Relaxed structures: MgZnO2

One point defect at a time was put into MgZnO2: Mg vacancy; Zn vacancy; Li interstitial. The perfect cell has 28 atoms. Its lattice was held, and the atoms relaxed.

A neutral Li interstitial in MgZnO2 (R-3m), 28-atom cell, relaxed in PBEsol (VASP):
{"group": "R3", "cell": {"a": 7.956, "c": 14.62}, "sites": [["Li", "3a", 0, 0, 0.1321], ["Mg", "3a", 0, 0, 0.9853], ["Mg", "9b", 0.0502, 0.8115, 0.67], ["Mg", "9b", 0.1463, 0.429, 0.9976], ["O", "3a", 0, 0, 0.2524], ["O", "3a", 0, 0, 0.7498], ["O", "9b", 0.0447, 0.8067, 0.9188], ["O", "9b", 0.055, 0.8164, 0.4112], ["O", "9b", 0.1414, 0.433, 0.2555], ["O", "9b", 0.1472, 0.4385, 0.7464], ["Zn", "3a", 0, 0, 0.5], ["Zn", "9b", 0.0491, 0.6051, 0.8383], ["Zn", "9b", 0.1296, 0.4282, 0.4974]]}
